Computed properties of MgCd2ZnSe4 (Cm)

This crystal was derived from MgCd2ZnS4 (Cm; itself made from CdZnS2 by substitution) by replacing S by Se.

PBEsol: plane-wave DFT (VASP), gave the structure
MACE-MPA-0+D3(BJ): machine-learned potential, relaxed for itself

Computing times, on virtual CPUs of a shared server
Method | k-points | One run
PBEsol (VASP) | 7×4×7 | 6.5 min on 1 CPU
MACE-MPA-0+D3(BJ) | n/a | under 1 s on 1 CPU
One run is the wall time to compute the 8-atom cell from scratch, at fixed geometry with those k-points, plus any analysis of its bands, orbitals and charges, which differs between methods.

The crystal is monoclinic, Cm (No. 8), with a = 15.551 Å, b = 4.195 Å, c = 7.286 Å, β = 117.9°. Its sites are Mg 2a (0.4975, 0, 0.495); Se 2a (0.4476, 0, 0.791), 2a (0.1791, 0, 0.183), 2a (0.9401, 0, 0.263), 2a (0.6834, 0, 0.680); Zn 2a (0.9999, 0, 0.003); Cd 2a (0.2561, 0, 0.590), 2a (0.7483, 0, 0.080). Mg has 4 Se at 2.56 to 2.61 Å; Zn has 4 Se at 2.46 to 2.50 Å; Cd has 4 Se at 2.60 to 2.64 Å.

Property | PBEsol | MACE-MPA-0+D3(BJ)
Band gap (eV) | 0.99 | n/a
Formation energy (eV/atom) | −0.733 | −0.756
Volume per atom (Å³) | 26.25 | 26.64
Bulk modulus (GPa) | n/a | 49
Harmonic-mean electron mass (m_e) | 0.099 | n/a
Harmonic-mean hole mass (m_e) | 0.28 | n/a

In PBEsol the gap is direct; the valence edge is mainly Se p; the conduction edge is mainly Se s, Cd s and Zn s.

At 0 K, MACE-MPA-0+D3(BJ) finds no imaginary vibration in a supercell of 16 atoms.